Relaxed structures: WVS2Se2

In WVS2Se2, every V atom was replaced by Ti or Ta. Each began in the structure of WVS2Se2, and the atoms and the lattice relaxed within its symmetry.

WTiS2Se2 (P3m1), relaxed in PBE+D3(BJ) (VASP):
{"group": "P3m1", "cell": {"a": 3.288, "c": 24.455}, "sites": [["S", "1a", 0, 0, 0.3056], ["S", "1a", 0, 0, 0.8148], ["S", "1c", "2/3", "1/3", 0.0648], ["S", "1c", "2/3", "1/3", 0.1881], ["Se", "1a", 0, 0, 0.4346], ["Se", "1a", 0, 0, 0.9459], ["Se", "1c", "2/3", "1/3", 0.5573], ["Se", "1c", "2/3", "1/3", 0.6948], ["Ti", "1a", 0, 0, 0.1269], ["Ti", "1c", "2/3", "1/3", 0.3645], ["W", "1a", 0, 0, 0.6261], ["W", "1c", "2/3", "1/3", 0.8765]]}

WTaS2Se2 (P3m1), relaxed in PBE+D3(BJ) (VASP):
{"group": "P3m1", "cell": {"a": 3.291, "c": 24.688}, "sites": [["S", "1a", 0, 0, 0.304], ["S", "1a", 0, 0, 0.8141], ["S", "1c", "2/3", "1/3", 0.0621], ["S", "1c", "2/3", "1/3", 0.1892], ["Se", "1a", 0, 0, 0.4374], ["Se", "1a", 0, 0, 0.9439], ["Se", "1c", "2/3", "1/3", 0.5592], ["Se", "1c", "2/3", "1/3", 0.6954], ["Ta", "1a", 0, 0, 0.1258], ["Ta", "1c", "2/3", "1/3", 0.3664], ["W", "1a", 0, 0, 0.6274], ["W", "1c", "2/3", "1/3", 0.8752]]}

WTaS2Se2 (P3m1), held on the lattice of WVS2Se2, relaxed in PBE+D3(BJ) (VASP):
{"group": "P3m1", "cell": {"a": 3.216, "c": 24.342}, "sites": [["S", "1a", 0, 0, 0.3022], ["S", "1a", 0, 0, 0.8124], ["S", "1c", "2/3", "1/3", 0.0603], ["S", "1c", "2/3", "1/3", 0.1909], ["Se", "1a", 0, 0, 0.4393], ["Se", "1a", 0, 0, 0.9459], ["Se", "1c", "2/3", "1/3", 0.5571], ["Se", "1c", "2/3", "1/3", 0.6973], ["Ta", "1a", 0, 0, 0.1258], ["Ta", "1c", "2/3", "1/3", 0.3664], ["W", "1a", 0, 0, 0.6273], ["W", "1c", "2/3", "1/3", 0.8752]]}
